Relaxed structures: SiO2

Biaxial strain was applied to SiO2 in the (11-20) plane. Positive strain is tensile. The atoms and the rest of the lattice relaxed, so that the only stress is the imposed one.

SiO2 (P6222), -3% biaxial strain in the (11-20) plane, relaxed in PBE (GPAW):
{"group": "C222", "cell": {"a": 5.293, "b": 8.62, "c": 5.444}, "sites": [["O", "4g", 0, 0.2059, 0], ["O", "8l", 0.1906, 0.3996, 0.67], ["Si", "2c", 0, 0.5, 0.5], ["Si", "4k", 0.25, 0.25, 0.84]]}

SiO2 (P6222), -1.5% biaxial strain in the (11-20) plane, relaxed in PBE (GPAW):
{"group": "C222", "cell": {"a": 5.211, "b": 8.753, "c": 5.529}, "sites": [["O", "4g", 0, 0.2068, 0], ["O", "8l", 0.19, 0.3979, 0.6681], ["Si", "2c", 0, 0.5, 0.5], ["Si", "4k", 0.25, 0.25, 0.8364]]}

SiO2 (P6222), +1.5% biaxial strain in the (11-20) plane, relaxed in PBE (GPAW):
{"group": "C222", "cell": {"a": 5.052, "b": 9.02, "c": 5.697}, "sites": [["O", "4g", 0, 0.2075, 0], ["O", "8l", 0.1876, 0.3948, 0.6657], ["Si", "2c", 0, 0.5, 0.5], ["Si", "4k", 0.25, 0.25, 0.8307]]}

SiO2 (P6222), +3% biaxial strain in the (11-20) plane, other dimensions held, relaxed in PBE (GPAW):
{"group": "C222", "cell": {"a": 5.131, "b": 9.153, "c": 5.781}, "sites": [["O", "4g", 0, 0.2113, 0], ["O", "8l", 0.1821, 0.3932, 0.6659], ["Si", "2c", 0, 0.5, 0.5], ["Si", "4k", 0.25, 0.25, 0.8309]]}
